Relaxed structures: Ir4PtAl5

In Ir4PtAl5, one Al atom in 20 (next to 8 Ir) was replaced by Si or Ge. All runs used one cell of 40 atoms, in which the atoms and the lattice relaxed.

Si substituting for Al (next to 8 Ir) in Ir4PtAl5 (P4/mmm), 1 in 20, relaxed in r2SCAN:
{"group": "I4/mmm", "cell": {"a": 5.827, "c": 32.137}, "sites": [["Al", "2a", 0, 0, 0], ["Al", "4c", 0, 0.5, 0], ["Al", "4e", 0, 0, 0.0972], ["Al", "4e", 0, 0, 0.196], ["Al", "4e", 0, 0, 0.3042], ["Al", "4e", 0, 0, 0.4015], ["Al", "8g", 0, 0.5, 0.0975], ["Al", "8g", 0, 0.5, 0.1959], ["Ir", "16m", 0.247, 0.247, 0.4526], ["Ir", "16m", 0.2495, 0.2495, 0.1464], ["Pt", "8f", 0.25, 0.25, 0.25], ["Si", "2b", 0, 0, 0.5]]}

Si substituting for Al (next to 8 Ir) in Ir4PtAl5 (P4/mmm), 1 in 20, relaxed in PBEsol:
{"group": "I4/mmm", "cell": {"a": 5.808, "c": 32.213}, "sites": [["Al", "2a", 0, 0, 0], ["Al", "4c", 0, 0.5, 0], ["Al", "4e", 0, 0, 0.0973], ["Al", "4e", 0, 0, 0.1961], ["Al", "4e", 0, 0, 0.3041], ["Al", "4e", 0, 0, 0.4014], ["Al", "8g", 0, 0.5, 0.0976], ["Al", "8g", 0, 0.5, 0.196], ["Ir", "16m", 0.247, 0.247, 0.4524], ["Ir", "16m", 0.2495, 0.2495, 0.1467], ["Pt", "8f", 0.25, 0.25, 0.25], ["Si", "2b", 0, 0, 0.5]]}

Ge substituting for Al (next to 8 Ir) in Ir4PtAl5 (P4/mmm), 1 in 20, relaxed in r2SCAN:
{"group": "I4/mmm", "cell": {"a": 5.831, "c": 32.251}, "sites": [["Al", "2a", 0, 0, 0], ["Al", "4c", 0, 0.5, 0], ["Al", "4e", 0, 0, 0.0978], ["Al", "4e", 0, 0, 0.1962], ["Al", "4e", 0, 0, 0.3039], ["Al", "4e", 0, 0, 0.4009], ["Al", "8g", 0, 0.5, 0.0981], ["Al", "8g", 0, 0.5, 0.1961], ["Ge", "2b", 0, 0, 0.5], ["Ir", "16m", 0.2491, 0.2491, 0.4515], ["Ir", "16m", 0.2496, 0.2496, 0.1471], ["Pt", "8f", 0.25, 0.25, 0.25]]}

Ge substituting for Al (next to 8 Ir) in Ir4PtAl5 (P4/mmm), 1 in 20, relaxed in PBEsol:
{"group": "I4/mmm", "cell": {"a": 5.812, "c": 32.322}, "sites": [["Al", "2a", 0, 0, 0], ["Al", "4c", 0, 0.5, 0], ["Al", "4e", 0, 0, 0.098], ["Al", "4e", 0, 0, 0.1964], ["Al", "4e", 0, 0, 0.3038], ["Al", "4e", 0, 0, 0.4009], ["Al", "8g", 0, 0.5, 0.0982], ["Al", "8g", 0, 0.5, 0.1963], ["Ge", "2b", 0, 0, 0.5], ["Ir", "16m", 0.2491, 0.2491, 0.4513], ["Ir", "16m", 0.2496, 0.2496, 0.1474], ["Pt", "8f", 0.25, 0.25, 0.25]]}
